In6TeSeF14 (Cm)

This crystal was built from In3SeF7 (P3m1) by replacing 50% of the Se by Te in an ordered pattern.

The geometry is from rev-vdW-DF2 (VASP, 520 eV cutoff) under symmetry constraints. Single-point runs followed with G0W0@r2SCAN (VASP).

Computing times, on virtual CPUs of a shared Intel Xeon server
Method | k-points | One run
rev-vdW-DF2 (VASP) | 4×4×4 | not given
r2SCAN+D3(BJ) (GPAW) | 4×4×4 | 20 min on 8 CPUs
B3LYP (VASP) | 2×2×2 | not given
HSE06+D3(BJ) (VASP) | 2×2×2 | not given
G0W0@r2SCAN (VASP) | 2×2×2 | not given
One run is the wall time to compute the 22-atom cell from scratch, at fixed geometry with those k-points, plus any analysis of its bands, orbitals and charges, which differs between methods.

The G0W0@r2SCAN gap is rough, as its basis and k-mesh aren't fully converged. Spin-orbit coupling is left out of the properties listed below, though the crystal holds Te.

Band gap (eV): rev-vdW-DF2 gives 2.04, G0W0@r2SCAN gives 4.68
Formation energy (eV/atom): rev-vdW-DF2 gives −2.126
Volume per atom (Å³): rev-vdW-DF2 gives 21.90
Harmonic-mean electron mass (m_e): rev-vdW-DF2 gives 0.514

In rev-vdW-DF2 the gap is direct in this ordered cell. TASK in the program GPAW has no result, as it didn't converge within the allowed steps.

At 0 K, the machine-learned potential SevenNet-0+D3(BJ) finds a vibration that is very soft or unstable.

data_In6TeSeF14
_symmetry_space_group_name_H-M 'Cm'
_symmetry_Int_Tables_number 8
_cell_length_a 16.619
_cell_length_b 6.919
_cell_length_c 11.626
_cell_angle_alpha 90
_cell_angle_beta 133.87
_cell_angle_gamma 90
loop_
_atom_site_label
_atom_site_fract_x
_atom_site_fract_y
_atom_site_fract_z
F1 0.3356 0 0.2452
F2 0.3326 0 0.7346
F3 0.2571 0.225 0.8264
F4 0.2583 0.225 0.3339
F5 0.484 0 0.0496
F6 0.4822 0 0.5604
F7 0.0737 0.2116 0.9713
F8 0.0699 0.2143 0.4723
F9 0.8583 0 0.2642
F10 0.8585 0 0.7532
Te1 0.9959 0 0.1637
Se1 0.0012 0 0.6559
In1 0.4186 0.2564 0.9124
In2 0.4191 0.2569 0.4242
In3 0.1614 0 0.6612
In4 0.1632 0 0.162